Relaxed structures: LaYAl2O6

Shear strain was applied to LaYAl2O6 between [110] and [001]. The strain is the decrease of the right angle between them, in hundredths of a radian. Indices refer to the conventional cell of the ordered crystal (P4/mmm). On the cubic axes of the simpler crystal in which Y and La aren't told apart, [001] is of the type <100> and [110] is of the type <100>. Only the atoms relaxed in the strained cells.

LaYAl2O6 (P4/mmm), +0.75% shear strain between [110] and [001], relaxed in PBE (Quantum ESPRESSO):
{"group": "C2/m", "cell": {"a": 7.542, "b": 7.542, "c": 3.761, "beta": 90.43}, "sites": [["Al", "4e", 0.25, 0.25, 0], ["La", "2c", 0, 0, 0.5], ["O", "4f", 0.25, 0.25, 0.5], ["O", "4g", 0, 0.2548, 0], ["O", "4i", 0.2453, 0.5, 0.9992], ["Y", "2d", 0, 0.5, 0.5]]}

LaYAl2O6 (P4/mmm), +1.5% shear strain between [110] and [001], relaxed in PBE (Quantum ESPRESSO):
{"group": "C2/m", "cell": {"a": 7.542, "b": 7.542, "c": 3.761, "beta": 90.86}, "sites": [["Al", "4e", 0.25, 0.25, 0], ["La", "2c", 0, 0, 0.5], ["O", "4f", 0.25, 0.25, 0.5], ["O", "4g", 0, 0.2548, 0], ["O", "4i", 0.2453, 0.5, 0.9984], ["Y", "2d", 0, 0.5, 0.5]]}

LaYAl2O6 (P4/mmm), +2.25% shear strain between [110] and [001], relaxed in PBE (Quantum ESPRESSO) (doubtful):
{"group": "C2/m", "cell": {"a": 7.543, "b": 7.542, "c": 3.762, "beta": 91.29}, "sites": [["Al", "4e", 0.25, 0.25, 0], ["La", "2d", 0, 0.5, 0.5], ["O", "4f", 0.25, 0.25, 0.5], ["O", "4g", 0, 0.2451, 0], ["O", "4i", 0.2455, 0, 0.9977], ["Y", "2c", 0, 0, 0.5]]}
